Relaxed structures: YGaF6

In YGaF6, every F atom was replaced by H, Cl or Br. Each began in the structure of YGaF6, and the atoms and the lattice relaxed within its symmetry.

YGaF6 (Fm-3m), relaxed in PBEsol (Quantum ESPRESSO):
{"group": "Fm-3m", "cell": {"a": 8.107}, "sites": [["F", "24e", 0, 0, 0.2661], ["Ga", "4b", 0, 0, 0.5], ["Y", "4a", 0, 0, 0]]}

YGaF6 (Fm-3m), relaxed in LDA (VASP):
{"group": "Fm-3m", "cell": {"a": 8.018}, "sites": [["F", "24e", 0, 0, 0.2663], ["Ga", "4b", 0, 0, 0.5], ["Y", "4a", 0, 0, 0]]}

YGaF6 (Fm-3m), relaxed in LAK (VASP):
{"group": "Fm-3m", "cell": {"a": 8.156}, "sites": [["F", "24e", 0, 0, 0.267], ["Ga", "4b", 0, 0, 0.5], ["Y", "4a", 0, 0, 0]]}

YGaF6 (Fm-3m), relaxed in revPBE0 (VASP):
{"group": "Fm-3m", "cell": {"a": 8.171}, "sites": [["F", "24e", 0, 0, 0.2668], ["Ga", "4b", 0, 0, 0.5], ["Y", "4a", 0, 0, 0]]}

YGaF6 (Fm-3m), relaxed in AM05 (SIESTA):
{"group": "Fm-3m", "cell": {"a": 8.157}, "sites": [["F", "24e", 0, 0, 0.2656], ["Ga", "4b", 0, 0, 0.5], ["Y", "4a", 0, 0, 0]]}

YGaH6 (Fm-3m), unstable to distortion according to a learned potential, relaxed in PBEsol (Quantum ESPRESSO):
{"group": "Fm-3m", "cell": {"a": 7.675}, "sites": [["Ga", "4b", 0, 0, 0.5], ["H", "24e", 0, 0, 0.275], ["Y", "4a", 0, 0, 0]]}

YGaH6 (Fm-3m), unstable to distortion according to a learned potential, relaxed in r2SCAN (VASP):
{"group": "Fm-3m", "cell": {"a": 7.674}, "sites": [["Ga", "4b", 0, 0, 0.5], ["H", "24e", 0, 0, 0.2756], ["Y", "4a", 0, 0, 0]]}

YGaH6 (Fm-3m), unstable to distortion according to a learned potential, relaxed in LAK (VASP):
{"group": "Fm-3m", "cell": {"a": 7.725}, "sites": [["Ga", "4b", 0, 0, 0.5], ["H", "24e", 0, 0, 0.2749], ["Y", "4a", 0, 0, 0]]}

YGaH6 (Fm-3m), unstable to distortion according to a learned potential, relaxed in revPBE0 (VASP):
{"group": "Fm-3m", "cell": {"a": 7.729}, "sites": [["Ga", "4b", 0, 0, 0.5], ["H", "24e", 0, 0, 0.2749], ["Y", "4a", 0, 0, 0]]}

YGaH6 (Fm-3m), unstable to distortion according to a learned potential, relaxed in AM05 (SIESTA):
{"group": "Fm-3m", "cell": {"a": 7.735}, "sites": [["Ga", "4b", 0, 0, 0.5], ["H", "24e", 0, 0, 0.2742], ["Y", "4a", 0, 0, 0]]}

YGaCl6 (Fm-3m), unstable to distortion according to a learned potential, relaxed in PBEsol (Quantum ESPRESSO):
{"group": "Fm-3m", "cell": {"a": 9.908}, "sites": [["Cl", "24e", 0, 0, 0.2623], ["Ga", "4b", 0, 0, 0.5], ["Y", "4a", 0, 0, 0]]}

YGaCl6 (Fm-3m), unstable to distortion according to a learned potential, relaxed in r2SCAN (VASP):
{"group": "Fm-3m", "cell": {"a": 9.969}, "sites": [["Cl", "24e", 0, 0, 0.2631], ["Ga", "4b", 0, 0, 0.5], ["Y", "4a", 0, 0, 0]]}

YGaCl6 (Fm-3m), unstable to distortion according to a learned potential, relaxed in LAK (VASP):
{"group": "Fm-3m", "cell": {"a": 10.011}, "sites": [["Cl", "24e", 0, 0, 0.2632], ["Ga", "4b", 0, 0, 0.5], ["Y", "4a", 0, 0, 0]]}

YGaCl6 (Fm-3m), unstable to distortion according to a learned potential, relaxed in revPBE0 (VASP):
{"group": "Fm-3m", "cell": {"a": 10.035}, "sites": [["Cl", "24e", 0, 0, 0.263], ["Ga", "4b", 0, 0, 0.5], ["Y", "4a", 0, 0, 0]]}

YGaCl6 (Fm-3m), unstable to distortion according to a learned potential, relaxed in AM05 (SIESTA):
{"group": "Fm-3m", "cell": {"a": 9.985}, "sites": [["Cl", "24e", 0, 0, 0.2611], ["Ga", "4b", 0, 0, 0.5], ["Y", "4a", 0, 0, 0]]}

YGaBr6 (Fm-3m), unstable to distortion according to a learned potential, relaxed in PBEsol (Quantum ESPRESSO):
{"group": "Fm-3m", "cell": {"a": 10.544}, "sites": [["Br", "24e", 0, 0, 0.2606], ["Ga", "4b", 0, 0, 0.5], ["Y", "4a", 0, 0, 0]]}

YGaBr6 (Fm-3m), unstable to distortion according to a learned potential, relaxed in LDA (VASP):
{"group": "Fm-3m", "cell": {"a": 10.428}, "sites": [["Br", "24e", 0, 0, 0.2607], ["Ga", "4b", 0, 0, 0.5], ["Y", "4a", 0, 0, 0]]}

YGaBr6 (Fm-3m), unstable to distortion according to a learned potential, relaxed in LAK (VASP):
{"group": "Fm-3m", "cell": {"a": 10.684}, "sites": [["Br", "24e", 0, 0, 0.2614], ["Ga", "4b", 0, 0, 0.5], ["Y", "4a", 0, 0, 0]]}

YGaBr6 (Fm-3m), unstable to distortion according to a learned potential, relaxed in revPBE0 (VASP):
{"group": "Fm-3m", "cell": {"a": 10.689}, "sites": [["Br", "24e", 0, 0, 0.2614], ["Ga", "4b", 0, 0, 0.5], ["Y", "4a", 0, 0, 0]]}

YGaBr6 (Fm-3m), unstable to distortion according to a learned potential, relaxed in AM05 (SIESTA):
{"group": "Fm-3m", "cell": {"a": 10.63}, "sites": [["Br", "24e", 0, 0, 0.2595], ["Ga", "4b", 0, 0, 0.5], ["Y", "4a", 0, 0, 0]]}
